Sr3Zn3Ga (P-1)

The starting structure is a calculated one from the Alexandria database (agm005940683).

Method
Our DFT code relaxed the cell in PBEsol, with our DFT code's soft PAW datasets, plane waves to 420 eV, Gaussian smearing of 0.1 eV. That geometry also served for the hybrid HSE06 (our DFT code). A copy was also relaxed with the machine-learned potential PET-MAD-S 1.6.

Computing times, on virtual CPUs of a shared AMD EPYC server
Method | k-points | One run
PBEsol (our DFT code) | 8×6×2 | 1.8 min on 1 CPU
MS0 (VASP) | 8×6×2 | not given
r2SCAN (GPAW) | 8×6×2 | not given
HSE06 (our DFT code) | 8×6×2 | 74 s on 8 CPUs
PET-MAD-S 1.6 | n/a | under 1 s on 1 CPU
One run is the wall time to compute the 14-atom cell from scratch, at fixed geometry with those k-points, plus any analysis of its bands, orbitals and charges, which differs between methods.

The relaxed crystal lies within 0.1 Å of the higher symmetry C2/m. In a test of crystals so near a higher symmetry, about one in twenty had stopped over 1 meV per atom short of its minimum. HSE06 tends to make a metal's bands too wide and its moments too large, so a GGA is often nearer to measurement. The density of states is a broadened average over interpolated bands, and can be 20% or more from the value at the Fermi level itself.

Properties
Property | PBEsol | HSE06 | PET-MAD-S 1.6
Formation energy (eV/atom) | −0.251 | n/a | −0.308
Volume per atom (Å³) | 26.75 | n/a | 27.68
Bulk modulus (GPa) | 34 | n/a | 31
Density of states within 0.4 eV of E_F (states/eV per atom) | 0.69 | 0.55 | n/a
Shear modulus (GPa) | 17 | n/a | 15
Debye temperature from elasticity (K) | 213 | n/a | 198

It has no band gap in PBEsol. It has none in HSE06 either.

Stability
At 0 K, PBEsol finds no imaginary vibration at the zone centre.

Structure
The crystal is triclinic (P-1). Its primitive cell in POSCAR format:
Sr3Zn3Ga
1.0
-0.0011 -4.5978 0.0039
-5.5721 -2.3003 0.0001
-0.1061 -2.2866 -14.6193
Zn Ga Sr
6 2 6
Direct
0.3638 0.7322 0.5404
0.6362 0.2678 0.4596
0.4031 0.109 0.0794
0.5969 0.891 0.9206
0.4318 0.8979 0.2373
0.5682 0.1021 0.7627
0.2496 0.1057 0.3959
0.7504 0.8943 0.6041
0.046 0.3001 0.608
0.954 0.6999 0.392
0.1033 0.7123 0.0791
0.8967 0.2877 0.9209
0.2664 0.705 0.764
0.7336 0.295 0.236